Relaxed structures: Nb2Rh

Films of Nb2Rh with (101) faces were cut to different thicknesses. Each has the bulk's composition, and bare surfaces. The in-plane lattice was held at the bulk's, and all atoms relaxed.

Nb2Rh (I4/mcm), relaxed in PBEsol:
{"group": "I4/mcm", "cell": {"a": 6.219, "c": 5.189}, "sites": [["Nb", "8h", 0.1545, 0.3455, 0.5], ["Rh", "4a", 0, 0, 0.25]]}

The (101) surface of Nb2Rh (I4/mcm), 4.0 Å film, relaxed in r2SCAN:
6
Lattice="5.1411 -0.0026 0 -1.3302 4.966 0 0 0 15.753" pbc="T T F"
Nb 3.288 2.59 6.863
Rh 0.746 3.799 6.868
Nb 0.455 0.824 7.199
Nb 3.528 0.063 8.554
Rh 1.907 2.053 8.885
Nb -0.635 3.263 8.89

The (101) surface of Nb2Rh (I4/mcm), 4.0 Å film, relaxed in PBEsol:
6
Lattice="5.1057 0.0001 0 -1.3185 4.9325 0 0 0 15.753" pbc="T T F"
Nb 3.267 2.558 6.865
Rh 0.754 3.765 6.873
Nb 0.456 0.82 7.195
Nb 3.5 0.063 8.558
Rh 1.884 2.051 8.88
Nb -0.63 3.257 8.888

The (101) surface of Nb2Rh (I4/mcm), 6.0 Å film, relaxed in r2SCAN:
9
Lattice="5.1411 -0.0026 0 -1.3302 4.966 0 0 0 17.7452" pbc="T T F"
Nb 3.257 2.918 6.754
Rh 0.64 3.313 6.779
Nb 0.603 0.663 7.406
Nb 3.4 0.12 8.507
Rh 1.966 2.385 8.873
Nb -0.593 3.185 9.239
Nb 0.655 0.623 10.339
Rh 3.206 1.343 10.967
Nb 2.148 3.769 10.991

The (101) surface of Nb2Rh (I4/mcm), 6.0 Å film, relaxed in PBEsol:
9
Lattice="5.1057 0.0001 0 -1.3185 4.9325 0 0 0 17.7452" pbc="T T F"
Nb 3.253 2.878 6.773
Rh 0.649 3.288 6.794
Nb 0.603 0.653 7.418
Nb 3.372 0.125 8.494
Rh 1.958 2.375 8.873
Nb -0.581 3.161 9.251
Nb 0.644 0.622 10.327
Rh 3.178 1.346 10.951
Nb 2.109 3.756 10.973

The (101) surface of Nb2Rh (I4/mcm), 8.0 Å film, relaxed in r2SCAN:
12
Lattice="5.1411 -0.0026 0 -1.3302 4.966 0 0 0 19.7373" pbc="T T F"
Nb 3.24 3.004 6.711
Rh 0.641 3.347 6.765
Nb 0.666 0.703 7.401
Nb 3.449 0.098 8.542
Rh 2.017 2.376 8.836
Nb -0.528 3.161 9.241
Nb 0.696 0.655 10.496
Rh 3.292 1.437 10.902
Nb 1.86 3.716 11.195
Nb -0.498 3.113 12.336
Rh 4.668 0.466 12.972
Nb 2.069 0.809 13.027

The (101) surface of Nb2Rh (I4/mcm), 8.0 Å film, relaxed in PBEsol:
12
Lattice="5.1057 0.0001 0 -1.3185 4.9325 0 0 0 19.7373" pbc="T T F"
Nb 3.265 2.895 6.752
Rh 0.679 3.296 6.776
Nb 0.675 0.671 7.426
Nb 3.415 0.096 8.528
Rh 1.99 2.368 8.866
Nb -0.533 3.14 9.246
Nb 0.702 0.651 10.491
Rh 3.284 1.422 10.871
Nb 1.86 3.695 11.209
Nb -0.506 3.119 12.312
Rh 4.596 0.495 12.961
Nb 2.009 0.895 12.985

The (101) surface of Nb2Rh (I4/mcm), 10.0 Å film, relaxed in r2SCAN:
15
Lattice="5.1411 -0.0026 0 -1.3302 4.966 0 0 0 21.7295" pbc="T T F"
Nb 3.277 2.858 6.708
Rh 0.651 3.335 6.76
Nb 0.642 0.667 7.418
Nb 3.447 0.092 8.479
Rh 1.994 2.382 8.828
Nb -0.546 3.141 9.239
Nb 0.736 0.648 10.509
Rh 3.308 1.383 10.865
Nb 1.932 3.674 11.221
Nb -0.469 3.082 12.491
Rh 4.613 0.372 12.901
Nb 2.025 1.183 13.251
Nb 1.975 3.588 14.312
Nb -0.4 1.736 15.022
Rh -0.591 4.289 14.97

The (101) surface of Nb2Rh (I4/mcm), 10.0 Å film, relaxed in PBEsol:
15
Lattice="5.1057 0.0001 0 -1.3185 4.9325 0 0 0 21.7295" pbc="T T F"
Nb 3.296 2.777 6.755
Rh 0.686 3.292 6.781
Nb 0.66 0.64 7.449
Nb 3.429 0.099 8.479
Rh 1.978 2.376 8.861
Nb -0.541 3.123 9.25
Nb 0.741 0.645 10.511
Rh 3.29 1.38 10.865
Nb 1.919 3.66 11.219
Nb -0.462 3.062 12.48
Rh 4.59 0.37 12.868
Nb 2.016 1.184 13.251
Nb 1.935 3.581 14.28
Rh -0.615 4.291 14.949
Nb 4.637 1.747 14.975
